Trigonal CoAg4Al3 from first principles

The starting structure is that of Al (Fm-3m), with 1/2 of the Al replaced by Ag and 1/8 of the Al replaced by Co in one ordered arrangement.

How was it computed?
We optimised the atoms and lattice with plane-wave PBEsol in our DFT code, keeping the symmetry. For comparison we relaxed it with r2SCAN (our DFT code).

Computing times, on virtual CPUs of a shared AMD EPYC server
Method | k-points | One run
PBEsol (our DFT code) | 14×14×14 | 2.3 min on 4 CPUs
r2SCAN (our DFT code) | 14×14×14 | 2 min on 6 CPUs
One run is the wall time to compute the 8-atom cell from scratch, at fixed geometry with those k-points, plus any analysis of its bands, orbitals and charges, which differs between methods.

The density of states is a broadened average over interpolated bands, and can be 20% or more from the value at the Fermi level itself. The spins were started parallel.

Where are the atoms?
The crystal is trigonal, R3m (No. 160, hexagonal axes), with a = 2.845 Å, c = 52.134 Å. Its sites are Al 3a (0, 0, 0.9924), 3a (0, 0, 0.2570), 3a (0, 0, 0.5026); Co 3a (0, 0, 0.6247); Ag 3a (0, 0, 0.8794), 3a (0, 0, 0.1270), 3a (0, 0, 0.7480), 3a (0, 0, 0.3689).

What does the calculation predict?
Formation energy (eV/atom): PBEsol gives −0.107, r2SCAN gives −0.053
Spin moment per atom (μB): PBEsol gives 0.07, r2SCAN gives 0.12
Volume per atom (Å³): PBEsol gives 15.23, r2SCAN gives 15.52
Density of states within 0.4 eV of E_F (states/eV per atom): PBEsol gives 0.43, r2SCAN gives 0.37

It has no band gap in PBEsol. RPA@PBEsol in the program VASP has no result, as it has no k-mesh that suits this cell's shape.